Crystal record: ZrCo6Ge6 (Immm)

The starting structure is a calculated one from the Alexandria database (agm006090678).

How was it computed?
We optimised the atoms and lattice with plane-wave PBEsol in our DFT code, keeping the symmetry. We then ran r2SCAN (VASP) on the result. For comparison we relaxed it with the machine-learned potential PET-OMat-S and the hybrid HSE06 (our DFT code).

Computing times, on virtual CPUs of a shared AMD EPYC server
Method | k-points | One run
PBEsol (our DFT code) | 8×8×8 | 68 s on 2 CPUs
r2SCAN (VASP) | 8×8×8 | not given
HSE06 (our DFT code) | 8×8×8 | 95 s on 16 CPUs
PET-OMat-S | n/a | under 1 s on 1 CPU
One run is the wall time to compute the 13-atom cell from scratch, at fixed geometry with those k-points, plus any analysis of its bands, orbitals and charges, which differs between methods.

The properties listed below are for a state with no moment on Co. HSE06 tends to make a metal's bands too wide and its moments too large, so a GGA is often nearer to measurement. The density of states is a broadened average over interpolated bands, and can be 20% or more from the value at the Fermi level itself.

Where are the atoms?
The crystal is orthorhombic (Immm). Its primitive cell in extended XYZ format, in Å:
13
Lattice="-2.5018 3.8387 4.3163 2.5018 -3.8387 4.3163 2.5018 3.8387 -4.3163" pbc="T T T"
Co 0 1.9 4.316
Co 2.502 1.938 0
Co 1.251 1.919 2.158
Co 1.251 1.919 -2.158
Co -1.251 1.919 2.158
Co 1.251 -1.919 2.158
Ge 0 2.617 0
Ge 0 5.061 0
Ge 0 0 2.881
Ge 0 0 5.752
Ge 2.502 0 1.427
Ge 0 3.839 2.89
Zr 0 0 0

What does the calculation predict?
Property | Method and value
Formation energy (eV/atom) | PBEsol gives −0.415, PET-OMat-S gives −0.339, HSE06 gives −0.089
Bulk modulus (GPa) | PBEsol gives 192, PET-OMat-S gives 165
Density of states within 0.4 eV of E_F (states/eV per atom) | PBEsol gives 0.73, r2SCAN gives 0.59, HSE06 gives 0.33
Shear modulus (GPa) | PBEsol gives 110, PET-OMat-S gives 92

What is known of its stability?
At 0 K, PBEsol finds it unstable, with imaginary vibration at the zone centre (down to 68i cm⁻¹).